Relaxed structures: Ba2MgZnN

Superlattices of Ba2MgZnN and Sr2MgZnN were built with (100) interfaces. Each has n planes of Ba and then n of Sr, and n was varied. Indices refer to the conventional cell of the ordered crystal (P4/mmm). Each stands free: its atoms and lattice relaxed, so the two kinds of layer share one in-plane lattice. The two pure crystals are given unstrained, in the same structure.

Ba2MgZnN (P4/mmm), relaxed in HSE12:
{"group": "P4/mmm", "cell": {"a": 5.787, "c": 4.124}, "sites": [["Ba", "2e", 0, 0.5, 0.5], ["Mg", "1a", 0, 0, 0], ["N", "1b", 0, 0, 0.5], ["Zn", "1c", 0.5, 0.5, 0]]}

BaSrMgZnN (Pmmm), 1 + 1 superlattice, relaxed in PBEsol:
{"group": "Pmmm", "cell": {"a": 4.12, "b": 5.327, "c": 5.679}, "sites": [["Ba", "1d", 0.5, 0, 0.5], ["Mg", "1a", 0, 0, 0], ["N", "1b", 0.5, 0, 0], ["Sr", "1f", 0.5, 0.5, 0], ["Zn", "1g", 0, 0.5, 0.5]]}

BaSrMgZnN (Pmmm), 1 + 1 superlattice, relaxed in HSE06:
{"group": "Pmmm", "cell": {"a": 4.145, "b": 5.406, "c": 5.799}, "sites": [["Ba", "1d", 0.5, 0, 0.5], ["Mg", "1a", 0, 0, 0], ["N", "1b", 0.5, 0, 0], ["Sr", "1f", 0.5, 0.5, 0], ["Zn", "1g", 0, 0.5, 0.5]]}

BaSrMgZnN (Pmmm), 1 + 1 superlattice, relaxed in HSE12:
{"group": "Pmmm", "cell": {"a": 4.143, "b": 5.389, "c": 5.81}, "sites": [["Ba", "1d", 0.5, 0, 0.5], ["Mg", "1a", 0, 0, 0], ["N", "1b", 0.5, 0, 0], ["Sr", "1f", 0.5, 0.5, 0], ["Zn", "1g", 0, 0.5, 0.5]]}

BaSrMgZnN (Pmm2), 2 + 2 superlattice, relaxed in PBEsol:
{"group": "Pmm2", "cell": {"a": 4.125, "b": 5.489, "c": 10.985}, "sites": [["Ba", "1c", 0.5, 0, 0.2495], ["Ba", "1d", 0.5, 0.5, 0.4944], ["Mg", "1a", 0, 0, 0.517], ["Mg", "1a", 0, 0, 0.9937], ["N", "1c", 0.5, 0, 0.5173], ["N", "1c", 0.5, 0, 0.9921], ["Sr", "1c", 0.5, 0, 0.7529], ["Sr", "1d", 0.5, 0.5, 0.9944], ["Zn", "1b", 0, 0.5, 0.2371], ["Zn", "1b", 0, 0.5, 0.7515]]}

BaSrMgZnN (Pmm2), 2 + 2 superlattice, relaxed in HSE06:
{"group": "Pmm2", "cell": {"a": 4.146, "b": 5.619, "c": 11.156}, "sites": [["Ba", "1c", 0.5, 0, 0.2487], ["Ba", "1d", 0.5, 0.5, 0.5007], ["Mg", "1a", 0, 0, 0.5137], ["Mg", "1a", 0, 0, 0.9904], ["N", "1c", 0.5, 0, 0.5135], ["N", "1c", 0.5, 0, 0.9906], ["Sr", "1c", 0.5, 0, 0.7519], ["Sr", "1d", 0.5, 0.5, 0.9947], ["Zn", "1b", 0, 0.5, 0.2406], ["Zn", "1b", 0, 0.5, 0.7551]]}

BaSrMgZnN (Pmm2), 2 + 2 superlattice, relaxed in HSE12:
{"group": "Pmm2", "cell": {"a": 4.14, "b": 5.626, "c": 11.139}, "sites": [["Ba", "1c", 0.5, 0, 0.249], ["Ba", "1d", 0.5, 0.5, 0.5018], ["Mg", "1a", 0, 0, 0.5135], ["Mg", "1a", 0, 0, 0.99], ["N", "1c", 0.5, 0, 0.5127], ["N", "1c", 0.5, 0, 0.9903], ["Sr", "1c", 0.5, 0, 0.7518], ["Sr", "1d", 0.5, 0.5, 0.9946], ["Zn", "1b", 0, 0.5, 0.2411], ["Zn", "1b", 0, 0.5, 0.7552]]}

BaSrMgZnN (Pmmm), 3 + 3 superlattice, relaxed in r2SCAN:
{"group": "Pmmm", "cell": {"a": 4.139, "b": 5.542, "c": 16.923}, "sites": [["Ba", "1f", 0.5, 0.5, 0], ["Ba", "2s", 0.5, 0, 0.1717], ["Mg", "1a", 0, 0, 0], ["Mg", "2q", 0, 0, 0.3429], ["N", "1b", 0.5, 0, 0], ["N", "2s", 0.5, 0, 0.343], ["Sr", "1d", 0.5, 0, 0.5], ["Sr", "2t", 0.5, 0.5, 0.3397], ["Zn", "1g", 0, 0.5, 0.5], ["Zn", "2r", 0, 0.5, 0.1757]]}

BaSrMgZnN (Pmmm), 3 + 3 superlattice, relaxed in PBEsol:
{"group": "Pmmm", "cell": {"a": 4.127, "b": 5.454, "c": 16.63}, "sites": [["Ba", "1f", 0.5, 0.5, 0], ["Ba", "2s", 0.5, 0, 0.1707], ["Mg", "1a", 0, 0, 0], ["Mg", "2q", 0, 0, 0.3415], ["N", "1b", 0.5, 0, 0], ["N", "2s", 0.5, 0, 0.3424], ["Sr", "1d", 0.5, 0, 0.5], ["Sr", "2t", 0.5, 0.5, 0.339], ["Zn", "1g", 0, 0.5, 0.5], ["Zn", "2r", 0, 0.5, 0.1748]]}

BaSrMgZnN (Pmmm), 3 + 3 superlattice, relaxed in HSE06:
{"group": "Pmmm", "cell": {"a": 4.153, "b": 5.549, "c": 16.968}, "sites": [["Ba", "1f", 0.5, 0.5, 0], ["Ba", "2s", 0.5, 0, 0.1711], ["Mg", "1a", 0, 0, 0], ["Mg", "2q", 0, 0, 0.3417], ["N", "1b", 0.5, 0, 0], ["N", "2s", 0.5, 0, 0.3437], ["Sr", "1d", 0.5, 0, 0.5], ["Sr", "2t", 0.5, 0.5, 0.3394], ["Zn", "1g", 0, 0.5, 0.5], ["Zn", "2r", 0, 0.5, 0.1757]]}

BaSrMgZnN (Pmmm), 3 + 3 superlattice, relaxed in HSE12:
{"group": "Pmmm", "cell": {"a": 4.148, "b": 5.546, "c": 16.981}, "sites": [["Ba", "1f", 0.5, 0.5, 0], ["Ba", "2s", 0.5, 0, 0.1709], ["Mg", "1a", 0, 0, 0], ["Mg", "2q", 0, 0, 0.3413], ["N", "1b", 0.5, 0, 0], ["N", "2s", 0.5, 0, 0.3444], ["Sr", "1d", 0.5, 0, 0.5], ["Sr", "2t", 0.5, 0.5, 0.3395], ["Zn", "1g", 0, 0.5, 0.5], ["Zn", "2r", 0, 0.5, 0.1761]]}

Sr2MgZnN (P4/mmm), relaxed in HSE06:
{"group": "P4/mmm", "cell": {"a": 5.376, "c": 4.199}, "sites": [["Mg", "1a", 0, 0, 0], ["N", "1b", 0, 0, 0.5], ["Sr", "2e", 0, 0.5, 0.5], ["Zn", "1c", 0.5, 0.5, 0]]}

Sr2MgZnN (P4/mmm), relaxed in HSE12:
{"group": "P4/mmm", "cell": {"a": 5.371, "c": 4.199}, "sites": [["Mg", "1a", 0, 0, 0], ["N", "1b", 0, 0, 0.5], ["Sr", "2e", 0, 0.5, 0.5], ["Zn", "1c", 0.5, 0.5, 0]]}
